Relaxed structures: VSnH

Films of VSnH with (11-20) faces were cut to different thicknesses. Each has the bulk's composition, and bare surfaces. Indices refer to the conventional cell of the ordered crystal (P-6m2). The in-plane lattice was held at the bulk's, and all atoms relaxed.

The (11-20) surface of VSnH (P-6m2), 4.9 Å film, relaxed in PBEsol (VASP):
9
Lattice="4.0696 0 0 0 5.6136 0 0 0 16.2346" pbc="T T F"
Sn 1.357 4.81 6.495
H 3.391 2.784 6.567
V 3.391 0.949 6.954
Sn 1.357 2.014 8.117
V 3.391 3.634 8.117
H 3.391 5.335 8.117
V 3.391 0.949 9.28
H 3.391 2.784 9.668
Sn 1.357 4.81 9.74

The (11-20) surface of VSnH (P-6m2), 6.5 Å film, relaxed in PBEsol (VASP):
12
Lattice="4.0696 0 0 0 5.6136 0 0 0 17.8519" pbc="T T F"
Sn 1.357 4.832 6.334
H 3.391 2.663 6.563
V 3.391 0.808 6.92
V 3.391 3.797 7.957
Sn 1.357 1.964 8.12
H 3.391 5.584 8.379
H 3.391 2.777 9.473
Sn 1.357 4.771 9.732
V 3.391 0.99 9.895
V 3.391 3.615 10.932
H 3.391 5.469 11.289
Sn 1.357 2.025 11.518

The (11-20) surface of VSnH (P-6m2), 8.1 Å film, relaxed in PBEsol (VASP):
15
Lattice="4.0696 0 0 0 5.6136 0 0 0 19.4692" pbc="T T F"
Sn 1.357 4.797 6.364
H 3.391 2.654 6.635
V 3.391 0.797 6.932
Sn 1.357 1.959 8.086
V 3.391 3.752 8.064
H 3.391 5.53 8.36
V 3.391 1.069 9.735
H 3.391 2.927 9.735
Sn 1.357 4.741 9.735
H 3.391 5.53 11.109
Sn 1.357 1.959 11.383
V 3.391 3.752 11.405
V 3.391 0.797 12.537
H 3.391 2.654 12.834
Sn 1.357 4.797 13.105
